Trigonal HfVS4 from first principles

This crystal was modelled from HfNbS4 (P-3m1; itself made from HfS2 by substitution) by replacing Nb by V.

PBE+D3(BJ): plane-wave DFT, gave the structure

Computing times, on virtual CPUs of a shared Intel Xeon (Granite Rapids) server
Method | k-points | One run
PBE+D3(BJ) | 12×12×3 | 2 min on 1 CPU
r2SCAN | 12×12×3 | 4.3 min on 1 CPU
One run is the wall time to compute the 6-atom cell from scratch, at fixed geometry with those k-points, plus any analysis of its bands, orbitals and charges, which differs between methods.

The density of states is a broadened average over interpolated bands, and can be 20% or more from the value at the Fermi level itself. The orbitals' densities at the program's own Fermi level add up to more than the PBE+D3(BJ) density of states. Two such values in three are over 10% too low, and some by half. The formation energy's elemental references include the S8 molecule. Bulk HfVS4 was computed with parallel spins. At its relaxed geometry under PBE+D3(BJ), the lower of two antiparallel starts ends within 15 meV per magnetic atom, so the true order is left open.

The crystal is trigonal (P-3m1). Its primitive cell in JSON:
{"lattice_angstrom": [[3.4346, 0.0, 0.0], [-1.7173, 2.9745, 0.0], [0.0, 0.0, 11.1689]], "species": ["S", "S", "S", "S", "V", "Hf"], "fractional": [[0.6667, 0.3333, 0.3628], [0.3333, 0.6667, 0.1206], [0.6667, 0.3333, 0.8794], [0.3333, 0.6667, 0.6372], [0.0, 0.0, 0.0], [0.0, 0.0, 0.5]]}

Property | PBE+D3(BJ)
Formation energy (eV/atom) | −1.260
Spin moment per atom (μB) | 0.17
Volume per atom (Å³) | 19.02
Bulk modulus (GPa) | 43
Density of states at E_F (states/eV per atom) | 0.26
Shear modulus (GPa) | 32
Highest phonon at Γ (cm⁻¹) | 353

It has no band gap in PBE+D3(BJ), and the states at the Fermi level are mainly V d and S p.

At 0 K, PBE+D3(BJ) finds it unstable, with imaginary vibration at the zone centre (down to 99i cm⁻¹).